Relaxed structures: TaC

The outermost plane of Ta on both faces of a (001) film of TaC was replaced by Ti, Zr or Nb. The film has 8 atoms in its cell. They relaxed, at the in-plane lattice that an earlier step gave it.

A (001) film of TaC, about 9 Å thick, relaxed in PBEsol (VASP):
8
Lattice="3.142 0 0 0 3.142 0 0 0 19.6591" pbc="T T F"
C 0 0 6.445
Ta 1.571 1.571 6.635
C 1.571 1.571 8.675
Ta 0 0 8.791
Ta 1.571 1.571 10.868
C 0 0 10.985
Ta 0 0 13.024
C 1.571 1.571 13.214

A (001) film of TaC, about 9 Å thick, with Ti for the outermost Ta, relaxed in PBEsol (VASP):
8
Lattice="3.142 0 0 0 3.142 0 0 0 19.7716" pbc="T T F"
C 0 0 6.594
Ti 1.571 1.571 6.695
Ta 0 0 8.776
C 1.571 1.571 8.751
C 0 0 11.021
Ta 1.571 1.571 10.996
Ti 0 0 13.076
C 1.571 1.571 13.178

A (001) film of TaC, about 9 Å thick, with Zr for the outermost Ta, relaxed in PBEsol (VASP):
8
Lattice="3.142 0 0 0 3.142 0 0 0 19.7716" pbc="T T F"
C 0 0 6.502
Zr 1.571 1.571 6.556
Ta 0 0 8.788
C 1.571 1.571 8.765
C 0 0 11.007
Ta 1.571 1.571 10.984
Zr 0 0 13.216
C 1.571 1.571 13.27

A (001) film of TaC, about 9 Å thick, with Nb for the outermost Ta, relaxed in PBEsol (VASP):
8
Lattice="3.142 0 0 0 3.142 0 0 0 19.7716" pbc="T T F"
C 0 0 6.522
Nb 1.571 1.571 6.694
C 1.571 1.571 8.744
Ta 0 0 8.831
Ta 1.571 1.571 10.94
C 0 0 11.027
Nb 0 0 13.078
C 1.571 1.571 13.249
